Relaxed structures: AlCl3

One point defect at a time was put into AlCl3: Cl vacancy; Al-on-Cl antisite; Al interstitial. The perfect cell has 32 atoms. Its lattice was held, and the atoms relaxed.

A neutral Cl vacancy in AlCl3 (R-3c), 32-atom cell, relaxed in PBE (VASP):
{"group": "C2", "cell": {"a": 12.781, "b": 12.073, "c": 8.791, "beta": 94.49}, "sites": [["Al", "4c", 0.0003, 0.9987, 0.2505], ["Al", "4c", 0.0016, 0.5069, 0.2266], ["Al", "4c", 0.2487, 0.2485, 0.7497], ["Al", "4c", 0.2487, 0.7488, 0.7479], ["Cl", "2a", 0, 0.0694, 0], ["Cl", "2a", 0, 0.5925, 0], ["Cl", "2b", 0, 0.9263, 0.5], ["Cl", "4c", 0.0848, 0.3417, 0.1881], ["Cl", "4c", 0.089, 0.6536, 0.6704], ["Cl", "4c", 0.0894, 0.1586, 0.6774], ["Cl", "4c", 0.0911, 0.8384, 0.1802], ["Cl", "4c", 0.1572, 0.4132, 0.8165], ["Cl", "4c", 0.1578, 0.5853, 0.323], ["Cl", "4c", 0.1599, 0.0891, 0.3214], ["Cl", "4c", 0.1599, 0.908, 0.8211], ["Cl", "4c", 0.246, 0.3211, 0.5009], ["Cl", "4c", 0.2469, 0.1796, 0.0002]]}

A neutral Al-on-Cl antisite in AlCl3 (R-3c), 32-atom cell, relaxed in PBE (VASP):
32
Lattice="0 6.9701 5.3566 -6.0363 -3.4851 5.3566 6.0363 -3.4851 5.3566" pbc="T T T"
Cl 2.14 -0.114 3.909
Cl -1.056 -1.806 4.037
Cl -0.89 1.864 4.246
Al 6.016 -3.476 5.346
Al 0.073 -3.443 5.321
Cl 1.032 -1.843 6.6
Cl 1.08 5.316 6.586
Cl 4.097 -3.611 6.696
Cl -5.169 -1.763 6.736
Cl -2.109 0.086 6.662
Al 1.668 0.596 6.696
Cl -1.857 -3.51 6.765
Cl 4.098 -0.073 6.791
Cl -2.126 3.465 6.805
Al -3.029 -5.189 7.984
Al 3.021 -5.205 8.045
Al 5.964 -0.042 8.071
Al -0.353 0.309 8.154
Cl 1.849 3.446 9.146
Cl -4.091 0.174 9.231
Cl 2.163 -3.463 9.33
Cl -1.101 -5.347 9.418
Cl -1.148 -1.497 9.374
Cl 5.11 1.754 9.355
Cl -4.119 3.65 9.374
Cl 2.046 -0.168 9.482
Cl -1.123 1.887 9.517
Al -3.109 -1.283 10.594
Al 2.99 -1.714 10.764
Cl 0.95 -1.89 11.983
Cl 1.093 1.852 12.012
Cl -2.038 0.127 12.086

A neutral Al interstitial in AlCl3 (R-3c), 32-atom cell, spin-polarized, relaxed in PBE (VASP):
{"group": "R3", "cell": {"a": 12.073, "c": 16.07}, "sites": [["Al", "3a", 0, 0, 0.4265], ["Al", "3a", 0, 0, 0.5735], ["Al", "3a", 0, 0, 0], ["Al", "9b", 0, 0.5, 0.5], ["Al", "9b", 0, 0.5, 0], ["Cl", "9b", 0.0046, 0.6535, 0.091], ["Cl", "9b", 0.0061, 0.8269, 0.2464], ["Cl", "9b", 0.0109, 0.8265, 0.6012], ["Cl", "9b", 0.0178, 0.338, 0.2424], ["Cl", "9b", 0.0229, 0.8482, 0.9187], ["Cl", "9b", 0.1598, 0.4823, 0.0655], ["Cl", "9b", 0.1602, 0.4875, 0.4203], ["Cl", "9b", 0.1747, 0.0229, 0.0813]]}
